Relaxed structures: Ga3AlP4

A uniaxial stress strained Ga3AlP4 along [001]. Positive strain is tensile. The atoms and the rest of the lattice relaxed, so that the only stress is the imposed one.

Ga3AlP4 (Pmm2), relaxed in PBE (VASP):
{"group": "Pmm2", "cell": {"a": 3.895, "b": 7.787, "c": 5.501}, "sites": [["Al", "1a", 0, 0, 0.9995], ["Ga", "1b", 0, 0.5, 0.0003], ["Ga", "2h", 0.5, 0.2502, 0.5], ["P", "1c", 0.5, 0, 0.7511], ["P", "1d", 0.5, 0.5, 0.7502], ["P", "2g", 0, 0.2495, 0.2495]]}

Ga3AlP4 (Pmm2), -1% uniaxial strain along [001], relaxed in PBE (VASP):
{"group": "Pmm2", "cell": {"a": 3.907, "b": 7.81, "c": 5.446}, "sites": [["Al", "1a", 0, 0, 0.9996], ["Ga", "1b", 0, 0.5, 0.0002], ["Ga", "2h", 0.5, 0.2502, 0.5], ["P", "1c", 0.5, 0, 0.7512], ["P", "1d", 0.5, 0.5, 0.7502], ["P", "2g", 0, 0.2496, 0.2494]]}

Ga3AlP4 (Pmm2), -2% uniaxial strain along [001], relaxed in PBE (VASP):
{"group": "Pmm2", "cell": {"a": 3.919, "b": 7.835, "c": 5.391}, "sites": [["Al", "1a", 0, 0, 0.9996], ["Ga", "1b", 0, 0.5, 0.0002], ["Ga", "2h", 0.5, 0.2502, 0.5], ["P", "1c", 0.5, 0, 0.7514], ["P", "1d", 0.5, 0.5, 0.7502], ["P", "2g", 0, 0.2496, 0.2493]]}

Ga3AlP4 (Pmm2), -3% uniaxial strain along [001], relaxed in PBE (VASP):
{"group": "Pmm2", "cell": {"a": 3.932, "b": 7.861, "c": 5.336}, "sites": [["Al", "1a", 0, 0, 0.9996], ["Ga", "1b", 0, 0.5, 0.0001], ["Ga", "2h", 0.5, 0.2502, 0.5], ["P", "1c", 0.5, 0, 0.7516], ["P", "1d", 0.5, 0.5, 0.7502], ["P", "2g", 0, 0.2497, 0.2492]]}

Ga3AlP4 (Pmm2), -3% uniaxial strain along [001], other dimensions held, relaxed in PBE (VASP):
{"group": "Pmm2", "cell": {"a": 3.895, "b": 7.787, "c": 5.336}, "sites": [["Al", "1a", 0, 0, 0.9996], ["Ga", "1b", 0, 0.5, 0.0002], ["Ga", "2h", 0.5, 0.2502, 0.5], ["P", "1c", 0.5, 0, 0.7513], ["P", "1d", 0.5, 0.5, 0.7503], ["P", "2g", 0, 0.2497, 0.2493]]}
